Relaxed structures: CoSnO3

A uniaxial stress strained CoSnO3 along [0001]. Positive strain is tensile. The atoms and the rest of the lattice relaxed, so that the only stress is the imposed one.

CoSnO3 (R-3), spin-polarized, relaxed in HSE06 (VASP):
{"group": "R-3", "cell": {"a": 5.294, "c": 14.09}, "sites": [["Co", "6c", 0, 0, 0.3599], ["O", "18f", 0.008, 0.305, 0.7521], ["Sn", "6c", 0, 0, 0.1484]]}

CoSnO3 (R-3), spin-polarized, relaxed in BEEF-vdW (VASP):
{"group": "R-3", "cell": {"a": 5.38, "c": 14.233}, "sites": [["Co", "6c", 0, 0, 0.3611], ["O", "18f", 0.0047, 0.3038, 0.7513], ["Sn", "6c", 0, 0, 0.1476]]}

CoSnO3 (R-3), -1% uniaxial strain along [0001], spin-polarized, relaxed in HSE06 (VASP):
{"group": "R-3", "cell": {"a": 5.305, "c": 13.948}, "sites": [["Co", "6c", 0, 0, 0.3604], ["O", "18f", 0.008, 0.7032, 0.7518], ["Sn", "6c", 0, 0, 0.1479]]}

CoSnO3 (R-3), -1% uniaxial strain along [0001], spin-polarized, relaxed in PBEsol (VASP):
{"group": "R-3", "cell": {"a": 5.274, "c": 13.909}, "sites": [["Co", "6c", 0, 0, 0.3562], ["O", "18f", 0.0008, 0.3015, 0.2501], ["Sn", "6c", 0, 0, 0.1458]]}

CoSnO3 (R-3), -1% uniaxial strain along [0001], spin-polarized, relaxed in r2SCAN (VASP):
{"group": "R-3", "cell": {"a": 5.316, "c": 13.871}, "sites": [["Co", "6c", 0, 0, 0.3605], ["O", "18f", 0.0057, 0.3035, 0.7509], ["Sn", "6c", 0, 0, 0.1472]]}

CoSnO3 (R-3), -1% uniaxial strain along [0001], spin-polarized, relaxed in BEEF-vdW (VASP):
{"group": "R-3", "cell": {"a": 5.392, "c": 14.091}, "sites": [["Co", "6c", 0, 0, 0.3616], ["O", "18f", 0.0048, 0.3036, 0.751], ["Sn", "6c", 0, 0, 0.1472]]}

CoSnO3 (R-3), -2% uniaxial strain along [0001], spin-polarized, relaxed in HSE06 (VASP):
{"group": "R-3", "cell": {"a": 5.317, "c": 13.807}, "sites": [["Co", "6c", 0, 0, 0.361], ["O", "18f", 0.0081, 0.3047, 0.7516], ["Sn", "6c", 0, 0, 0.1475]]}

CoSnO3 (R-3), -2% uniaxial strain along [0001], spin-polarized, relaxed in PBEsol (VASP):
{"group": "R-3", "cell": {"a": 5.291, "c": 13.769}, "sites": [["Co", "6c", 0, 0, 0.3574], ["O", "18f", 0.0003, 0.3009, 0.2503], ["Sn", "6c", 0, 0, 0.1454]]}

CoSnO3 (R-3), -2% uniaxial strain along [0001], spin-polarized, relaxed in r2SCAN (VASP):
{"group": "R-3", "cell": {"a": 5.329, "c": 13.73}, "sites": [["Co", "6c", 0, 0, 0.3612], ["O", "18f", 0.0058, 0.3033, 0.7507], ["Sn", "6c", 0, 0, 0.1467]]}

CoSnO3 (R-3), -2% uniaxial strain along [0001], spin-polarized, relaxed in BEEF-vdW (VASP):
{"group": "R-3", "cell": {"a": 5.405, "c": 13.949}, "sites": [["Co", "6c", 0, 0, 0.3622], ["O", "18f", 0.0049, 0.7015, 0.7508], ["Sn", "6c", 0, 0, 0.1467]]}

CoSnO3 (R-3), -3% uniaxial strain along [0001], spin-polarized, relaxed in HSE06 (VASP):
{"group": "R-3", "cell": {"a": 5.33, "c": 13.666}, "sites": [["Co", "6c", 0, 0, 0.3617], ["O", "18f", 0.0082, 0.3045, 0.7513], ["Sn", "6c", 0, 0, 0.147]]}

CoSnO3 (R-3), -3% uniaxial strain along [0001], spin-polarized, relaxed in PBEsol (VASP):
{"group": "R-3", "cell": {"a": 5.307, "c": 13.628}, "sites": [["Co", "6c", 0, 0, 0.3585], ["O", "18f", 0.0001, 0.6995, 0.7494], ["Sn", "6c", 0, 0, 0.145]]}

CoSnO3 (R-3), -3% uniaxial strain along [0001], spin-polarized, relaxed in r2SCAN (VASP):
{"group": "R-3", "cell": {"a": 5.341, "c": 13.59}, "sites": [["Co", "6c", 0, 0, 0.3619], ["O", "18f", 0.0059, 0.3031, 0.7504], ["Sn", "6c", 0, 0, 0.1463]]}

CoSnO3 (R-3), -3% uniaxial strain along [0001], spin-polarized, relaxed in BEEF-vdW (VASP):
{"group": "R-3", "cell": {"a": 5.418, "c": 13.807}, "sites": [["Co", "6c", 0, 0, 0.3628], ["O", "18f", 0.0049, 0.7017, 0.7505], ["Sn", "6c", 0, 0, 0.1462]]}

CoSnO3 (R-3), -3% uniaxial strain along [0001], other dimensions held, spin-polarized, relaxed in HSE06 (VASP):
{"group": "R-3", "cell": {"a": 5.294, "c": 13.666}, "sites": [["Co", "6c", 0, 0, 0.3611], ["O", "18f", 0.0075, 0.7034, 0.7511], ["Sn", "6c", 0, 0, 0.1469]]}

CoSnO3 (R-3), -3% uniaxial strain along [0001], other dimensions held, spin-polarized, relaxed in PBEsol (VASP):
{"group": "R-3", "cell": {"a": 5.258, "c": 13.628}, "sites": [["Co", "6c", 0, 0, 0.3575], ["O", "18f", 0.0011, 0.3011, 0.2506], ["Sn", "6c", 0, 0, 0.1448]]}

CoSnO3 (R-3), -3% uniaxial strain along [0001], other dimensions held, spin-polarized, relaxed in r2SCAN (VASP):
{"group": "R-3", "cell": {"a": 5.303, "c": 13.59}, "sites": [["Co", "6c", 0, 0, 0.3613], ["O", "18f", 0.0052, 0.3027, 0.7503], ["Sn", "6c", 0, 0, 0.1461]]}

CoSnO3 (R-3), -3% uniaxial strain along [0001], other dimensions held, spin-polarized, relaxed in BEEF-vdW (VASP):
{"group": "R-3", "cell": {"a": 5.38, "c": 13.807}, "sites": [["Co", "6c", 0, 0, 0.3621], ["O", "18f", 0.0043, 0.3027, 0.7504], ["Sn", "6c", 0, 0, 0.146]]}
